Orthorhombic LaMgZn2 from first principles

LaMgZn2 was derived from BaMgZn2 (Amm2) by replacing Ba by La.

Method
r2SCAN: meta-GGA DFT, gave the structure
HSE06: hybrid DFT, relaxed for itself

Computing times, on virtual CPUs of a shared AMD EPYC server
Method | k-points | One run
r2SCAN | 8×9×9 | 62 s on 1 CPU
r2SCAN+SOC | 8×9×9 | 2.8 min on 1 CPU
HSEsol | 7×7×7 | 94 s on 2 CPUs
HSE06 | 7×7×7 | 94 s on 2 CPUs
One run is the wall time to compute the 4-atom cell from scratch, at fixed geometry with those k-points, plus any analysis of its bands, orbitals and charges, which differs between methods.

A machine-learned potential finds that this structure, once disturbed, distorts and gains at least 17 meV per atom. The plasma energy is the unscreened one, from the bands' slopes on the Fermi surface, which was sampled on a fine grid of its own, and not on the k-mesh. It is not the plasmon's energy, which is shifted by transitions between bands. Among metals that have been measured, Drude fits to optical data mostly come within 10% of such values for simple and noble metals. They are up to about 40% lower for transition metals and their compounds, and lower still for strongly correlated ones. The mean over directions is a root mean square. The product ρλ of resistivity and mean free path follows from the Fermi surface alone, which was sampled on a fine grid of its own, and not on the k-mesh. It assumes one mean free path λ for all electrons, and gives neither ρ nor λ by itself. The smaller it is, the less resistivity a thin film's or wire's surfaces add. As a guide to real films it is rough: among metals that have been measured, fits to resistivity against thickness match it for some, and are larger for most, at times tenfold. The mean over directions is a harmonic one. HSE06 tends to make a metal's bands too wide and its moments too large, so a GGA is often nearer to measurement.

Structure
The crystal is orthorhombic (Amm2). Its primitive cell in POSCAR format:
LaMgZn2
1.0
4.4542 0 0
0 1.9151 5.5003
0 -1.9151 5.5003
Mg Zn La
1 2 1
Direct
0.5 0.6985 0.6985
0 0.271 0.271
0.5 0.3884 0.3884
0 0.9895 0.9895

Properties
Method | Formation energy (eV/atom) | Volume per atom (Å³) | Drude plasma energy (mean over directions), in eV | Resistivity times mean free path, ρλ (mean over directions), in 10⁻¹⁶ Ω m²
r2SCAN | −0.215 | 23.46 | 3.13 | 24.2
HSE06 | −0.218 | 24.05 | n/a | n/a

It has no band gap in r2SCAN, and the states at the Fermi level are mainly La d and Zn p. It has none in HSEsol or HSE06 either.

Stability
At 0 K, PBEsol in a DFT program finds no imaginary vibration at the zone centre, though the machine-learned potential MACE-MPA-0 finds it unstable, with imaginary vibration in a supercell of 64 atoms (down to 30i cm⁻¹).